Crystal record: TiNb2Si2C5 (P3m1)

TiNb2Si2C5 was modelled from ZrNb2Si2C5 (P3m1; itself made from SiC by substitution) by rearranging the Si and Zr atoms into a pattern of space group P3m1, then replacing Zr by Ti.

We optimised the atoms and lattice with plane-wave r2SCAN in VASP, keeping the symmetry. For comparison we relaxed it with PBEsol (VASP), the machine-learned potential PET-OMat-S and vdW-DF2 (VASP).

Computing times, on virtual CPUs of a shared Intel Xeon server
Method | k-points | One run
r2SCAN (VASP) | 11×11×2 | not given
r2SCAN (GPAW) | 11×11×2 | 2.4 min on 4 CPUs
PBEsol (VASP) | 11×11×2 | not given
vdW-DF2 (VASP) | 11×11×2 | not given
MS2 (VASP) | 11×11×2 | not given
PET-OMat-S | n/a | under 1 s on 1 CPU
One run is the wall time to compute the 10-atom cell from scratch, at fixed geometry with those k-points, plus any analysis of its bands, orbitals and charges, which differs between methods.

The formation energy's elemental references include diamond-cubic C. vdW-DF2 is the second nonlocal van der Waals functional, made for molecules. The density of states is a broadened average over interpolated bands, and can be 20% or more from the value at the Fermi level itself.

The crystal is trigonal (P3m1). Its primitive cell in POSCAR format:
TiNb2Si2C5
1.0
3.2489 0 0
-1.6244 2.8136 0
0 0 13.5875
C Ti Si Nb
5 1 2 2
Direct
0 0 0.9501
0.6667 0.3333 0.3504
0.3333 0.6667 0.1308
0 0 0.5707
0.3333 0.6667 0.7474
0 0 0.7956
0.3333 0.6667 0.989
0.3333 0.6667 0.6095
0 0 0.4097
0.6667 0.3333 0.1967

Property | r2SCAN | PBEsol | PET-OMat-S | vdW-DF2
Formation energy (eV/atom) | −0.112 | 0.028 | 0.036 | −0.114
Volume per atom (Å³) | 12.42 | 12.24 | 12.64 | 13.15
Bulk modulus (GPa) | n/a | n/a | 181 | n/a
Density of states at E_F (states/eV per atom) | 0.36 | 0.41 | n/a | 0.43

It has no band gap in r2SCAN, and the states at the Fermi level are mainly Nb d.

At 0 K, PET-OMat-S finds no imaginary vibration in a supercell of 40 atoms.